MnFe6Pt2Co (P4mm)

This crystal was built from MnFe6Pt2Ni (P4mm; itself made from Fe3Ni2 by substitution) by replacing Ni by Co.

We optimised the atoms and lattice with plane-wave PBEsol in VASP, keeping the symmetry. For comparison we relaxed it with the machine-learned potential PET-OMat-S.

Computing times, on virtual CPUs of a shared server
Method | k-points | One run
PBEsol (VASP) | 11×11×2 | 1.9 min on 16 CPUs
PET-OMat-S | n/a | under 1 s on 1 CPU
One run is the wall time to compute the 10-atom cell from scratch, at fixed geometry with those k-points, plus any analysis of its bands, orbitals and charges, which differs between methods.

The density of states is a broadened average over interpolated bands, and can be 20% or more from the value at the Fermi level itself. The formation energy's elemental references include antiferromagnetic fcc Mn. Bulk MnFe6Pt2Co was computed with parallel spins. At its relaxed geometry under PBEsol, one antiparallel start ends about 55 meV per magnetic atom higher, and no other order was tried.

The crystal is tetragonal, P4mm (No. 99), with a = 2.727 Å, c = 15.937 Å. Its sites are Mn 1b (1/2, 1/2, 0.8185); Fe 1a (0, 0, 0.9080), 1a (0, 0, 0.0895), 1a (0, 0, 0.2730), 1a (0, 0, 0.5017), 1a (0, 0, 0.7290), 1b (1/2, 1/2, 0.9977); Co 1b (1/2, 1/2, 0.1789); Pt 1b (1/2, 1/2, 0.3867), 1b (1/2, 1/2, 0.6169).

Property | Method and value
Formation energy (eV/atom) | PBEsol gives −0.038, PET-OMat-S gives −0.063
Spin moment per atom (μB) | PBEsol gives 1.77
Volume per atom (Å³) | PBEsol gives 11.85, PET-OMat-S gives 12.42
Bulk modulus (GPa) | PET-OMat-S gives 178
Density of states at E_F (states/eV per atom) | PBEsol gives 0.96

It has no band gap in PBEsol, and the states at the Fermi level are mainly Fe d. Local-orbital PBE in the program CP2K has no result, as it didn't converge within the allowed steps.

At 0 K, PET-OMat-S finds no imaginary vibration in a supercell of 40 atoms.